Relaxed structures: RuAl

Biaxial strain was applied to RuAl in the (001) plane. Positive strain is tensile. The atoms and the rest of the lattice relaxed, so that the only stress is the imposed one.

RuAl (Pm-3m), -2.4% biaxial strain in the (001) plane, relaxed in PBEsol (VASP):
{"group": "P4/mmm", "cell": {"a": 2.905, "c": 3.048}, "sites": [["Al", "1a", 0, 0, 0], ["Ru", "1d", 0.5, 0.5, 0.5]]}

RuAl (Pm-3m), -1.2% biaxial strain in the (001) plane, relaxed in PBEsol (VASP):
{"group": "P4/mmm", "cell": {"a": 2.94, "c": 3.011}, "sites": [["Al", "1a", 0, 0, 0], ["Ru", "1d", 0.5, 0.5, 0.5]]}

RuAl (Pm-3m), +1.2% biaxial strain in the (001) plane, relaxed in PBEsol (VASP):
{"group": "P4/mmm", "cell": {"a": 3.012, "c": 2.944}, "sites": [["Al", "1a", 0, 0, 0], ["Ru", "1d", 0.5, 0.5, 0.5]]}
